Relaxed structures: TiNb2NiCu6

In TiNb2NiCu6, every Ni atom was replaced by Co or Pt. Each began in the structure of TiNb2NiCu6, and the atoms and the lattice relaxed within its symmetry.

TiNb2NiCu6 (P4mm), relaxed in r2SCAN (VASP):
{"group": "P4mm", "cell": {"a": 2.944, "c": 15.283}, "sites": [["Cu", "1a", 0, 0, 0.3606], ["Cu", "1a", 0, 0, 0.7275], ["Cu", "1a", 0, 0, 0.9579], ["Cu", "1b", 0.5, 0.5, 0.043], ["Cu", "1b", 0.5, 0.5, 0.2764], ["Cu", "1b", 0.5, 0.5, 0.6432], ["Nb", "1a", 0, 0, 0.1578], ["Nb", "1b", 0.5, 0.5, 0.8426], ["Ni", "1b", 0.5, 0.5, 0.452], ["Ti", "1a", 0, 0, 0.5388]]}

TiNb2NiCu6 (P4mm), relaxed in PBEsol (GPAW):
{"group": "P4mm", "cell": {"a": 2.934, "c": 15.146}, "sites": [["Cu", "1a", 0, 0, 0.3603], ["Cu", "1a", 0, 0, 0.7287], ["Cu", "1a", 0, 0, 0.9575], ["Cu", "1b", 0.5, 0.5, 0.0432], ["Cu", "1b", 0.5, 0.5, 0.2749], ["Cu", "1b", 0.5, 0.5, 0.6436], ["Nb", "1a", 0, 0, 0.1572], ["Nb", "1b", 0.5, 0.5, 0.843], ["Ni", "1b", 0.5, 0.5, 0.4521], ["Ti", "1a", 0, 0, 0.5393]]}

TiNb2NiCu6 (P4mm), relaxed in LDA (VASP):
{"group": "P4mm", "cell": {"a": 2.903, "c": 15.002}, "sites": [["Cu", "1a", 0, 0, 0.3606], ["Cu", "1a", 0, 0, 0.7275], ["Cu", "1a", 0, 0, 0.9582], ["Cu", "1b", 0.5, 0.5, 0.0427], ["Cu", "1b", 0.5, 0.5, 0.2764], ["Cu", "1b", 0.5, 0.5, 0.6435], ["Nb", "1a", 0, 0, 0.1576], ["Nb", "1b", 0.5, 0.5, 0.8427], ["Ni", "1b", 0.5, 0.5, 0.4517], ["Ti", "1a", 0, 0, 0.5392]]}

TiNb2NiCu6 (P4mm), relaxed in AM05 (SIESTA):
{"group": "P4mm", "cell": {"a": 2.9, "c": 15.407}, "sites": [["Cu", "1a", 0, 0, 0.3601], ["Cu", "1a", 0, 0, 0.729], ["Cu", "1a", 0, 0, 0.9579], ["Cu", "1b", 0.5, 0.5, 0.0438], ["Cu", "1b", 0.5, 0.5, 0.2747], ["Cu", "1b", 0.5, 0.5, 0.6435], ["Nb", "1a", 0, 0, 0.1582], ["Nb", "1b", 0.5, 0.5, 0.8432], ["Ni", "1b", 0.5, 0.5, 0.4505], ["Ti", "1a", 0, 0, 0.539]]}

TiNb2CoCu6 (P4mm), relaxed in PBEsol (GPAW):
{"group": "P4mm", "cell": {"a": 2.935, "c": 15.065}, "sites": [["Co", "1b", 0.5, 0.5, 0.4567], ["Cu", "1a", 0, 0, 0.3604], ["Cu", "1a", 0, 0, 0.7279], ["Cu", "1a", 0, 0, 0.9568], ["Cu", "1b", 0.5, 0.5, 0.0428], ["Cu", "1b", 0.5, 0.5, 0.2755], ["Cu", "1b", 0.5, 0.5, 0.6428], ["Nb", "1a", 0, 0, 0.1585], ["Nb", "1b", 0.5, 0.5, 0.841], ["Ti", "1a", 0, 0, 0.5376]]}

TiNb2CoCu6 (P4mm), relaxed in LDA (VASP):
{"group": "P4mm", "cell": {"a": 2.912, "c": 14.851}, "sites": [["Co", "1b", 0.5, 0.5, 0.457], ["Cu", "1a", 0, 0, 0.3609], ["Cu", "1a", 0, 0, 0.7265], ["Cu", "1a", 0, 0, 0.9573], ["Cu", "1b", 0.5, 0.5, 0.0421], ["Cu", "1b", 0.5, 0.5, 0.2771], ["Cu", "1b", 0.5, 0.5, 0.6425], ["Nb", "1a", 0, 0, 0.1588], ["Nb", "1b", 0.5, 0.5, 0.8405], ["Ti", "1a", 0, 0, 0.5373]]}

TiNb2CoCu6 (P4mm), relaxed in AM05 (SIESTA):
{"group": "P4mm", "cell": {"a": 2.918, "c": 15.163}, "sites": [["Co", "1b", 0.5, 0.5, 0.4561], ["Cu", "1a", 0, 0, 0.3605], ["Cu", "1a", 0, 0, 0.7277], ["Cu", "1a", 0, 0, 0.9572], ["Cu", "1b", 0.5, 0.5, 0.0431], ["Cu", "1b", 0.5, 0.5, 0.2755], ["Cu", "1b", 0.5, 0.5, 0.6425], ["Nb", "1a", 0, 0, 0.1587], ["Nb", "1b", 0.5, 0.5, 0.8413], ["Ti", "1a", 0, 0, 0.5375]]}

TiNb2PtCu6 (P4mm), relaxed in PBEsol (GPAW):
{"group": "P4mm", "cell": {"a": 2.741, "c": 17.903}, "sites": [["Cu", "1a", 0, 0, 0.3453], ["Cu", "1a", 0, 0, 0.7416], ["Cu", "1a", 0, 0, 0.9566], ["Cu", "1b", 0.5, 0.5, 0.0435], ["Cu", "1b", 0.5, 0.5, 0.2591], ["Cu", "1b", 0.5, 0.5, 0.6552], ["Nb", "1a", 0, 0, 0.1512], ["Nb", "1b", 0.5, 0.5, 0.8487], ["Pt", "1b", 0.5, 0.5, 0.4469], ["Ti", "1a", 0, 0, 0.5521]]}

TiNb2PtCu6 (P4mm), relaxed in LDA (VASP):
{"group": "P4mm", "cell": {"a": 2.719, "c": 17.691}, "sites": [["Cu", "1a", 0, 0, 0.3447], ["Cu", "1a", 0, 0, 0.7408], ["Cu", "1a", 0, 0, 0.9573], ["Cu", "1b", 0.5, 0.5, 0.0427], ["Cu", "1b", 0.5, 0.5, 0.2598], ["Cu", "1b", 0.5, 0.5, 0.6557], ["Nb", "1a", 0, 0, 0.1511], ["Nb", "1b", 0.5, 0.5, 0.8487], ["Pt", "1b", 0.5, 0.5, 0.4465], ["Ti", "1a", 0, 0, 0.5528]]}

TiNb2PtCu6 (P4mm), relaxed in AM05 (SIESTA):
{"group": "P4mm", "cell": {"a": 2.743, "c": 17.774}, "sites": [["Cu", "1a", 0, 0, 0.3454], ["Cu", "1a", 0, 0, 0.741], ["Cu", "1a", 0, 0, 0.9571], ["Cu", "1b", 0.5, 0.5, 0.043], ["Cu", "1b", 0.5, 0.5, 0.2597], ["Cu", "1b", 0.5, 0.5, 0.6552], ["Nb", "1a", 0, 0, 0.1513], ["Nb", "1b", 0.5, 0.5, 0.8487], ["Pt", "1b", 0.5, 0.5, 0.4469], ["Ti", "1a", 0, 0, 0.5518]]}
